Computed properties of C9H3I2NO2S (C2/c)

This crystal was modelled from C9H3Cl2NO2S (C2/c) by replacing Cl by I.

Our DFT code relaxed the cell in r2SCAN+D3(BJ), with our DFT code's soft PAW datasets, plane waves to 500 eV, Gaussian smearing of 0.02 eV. A copy was also relaxed with the hybrid HSE06+D3(BJ) (our DFT code).

Computing times, on virtual CPUs of a shared Intel Xeon server
Method | k-points | One run
r2SCAN+D3(BJ) (our DFT code) | 4×4×1 | 2.4 min on 4 CPUs
r2SCAN+D3(BJ) (VASP) | 4×4×1 | not given
r2SCAN+D4 (our DFT code) | 4×4×1 | 1.7 min on 12 CPUs
mTASK (VASP) | 4×4×1 | not given
HSE12 (our DFT code) | 3×3×1 | 2.3 min on 6 CPUs
HSE06+D3(BJ) (our DFT code) | 3×3×1 | 3.4 min on 6 CPUs
One run is the wall time to compute the 72-atom cell from scratch, at fixed geometry with those k-points, plus any analysis of its bands, orbitals and charges, which differs between methods. Semilocal runs correct the energies, forces and stresses of HSE12 (our DFT code) and HSE06+D3(BJ) (our DFT code) for a coarse k-mesh, and a single run's time leaves them out.

Spin-orbit coupling is left out of the properties listed below, though the crystal holds I. The formation energy's elemental references include diamond-cubic C, the I2 molecule and the S8 molecule. HSE06+D3(BJ) (our DFT code): In tests on layered crystals, this functional made a layer's own lattice about 1% too small, and put the layers about 3% too close. The HSE06+D3(BJ) k-mesh is coarse, which can put its gap about 0.05 eV off.

Monoclinic, C2/c (No. 15), with a = 19.171 Å, b = 6.190 Å, c = 19.484 Å, β = 110.9°
H 8f (0.1177, 0.317, 0.1452), 8f (0.4852, 0.185, 0.1108), 8f (0.2760, 0.394, 0.0507)
C 8f (0.0935, 0.160, 0.1270), 8f (0.1042, 0.029, 0.0756), 8f (0.0634, 0.166, 0.5655), 8f (0.0223, 0.185, 0.6096), 8f (0.1493, 0.076, 0.4859), 8f (0.1907, 0.039, 0.4417), 8f (0.1879, 0.188, 0.3869), 8f (0.1425, 0.369, 0.3794), 8f (0.1078, 0.267, 0.4753)
N 8f (0.1053, 0.407, 0.4237)
O 8f (0.1505, 0.076, 0.0375), 8f (0.0661, 0.679, 0.0163)
S 8f (0.0345, 0.040, 0.1643)
I 8f (0.2503, 0.133, 0.3201), 8f (0.3777, 0.097, 0.2063)

At 0 K, rVV10 in our DFT code finds no imaginary vibration at the zone centre.

Band gap (eV): r2SCAN+D3(BJ) gives 2.76, HSE06+D3(BJ) gives 3.56
Formation energy (eV/atom): r2SCAN+D3(BJ) gives −0.059, HSE06+D3(BJ) gives −0.036
Volume per atom (Å³): r2SCAN+D3(BJ) gives 15.00, HSE06+D3(BJ) gives 14.79

In r2SCAN+D3(BJ) the gap is nearly direct; the valence edge is mainly C p and O p; the conduction edge is mainly C p and N p. The machine-learned potential MACE-MPA-0+D3(BJ) has no result, as it relaxes the crystal to another structure.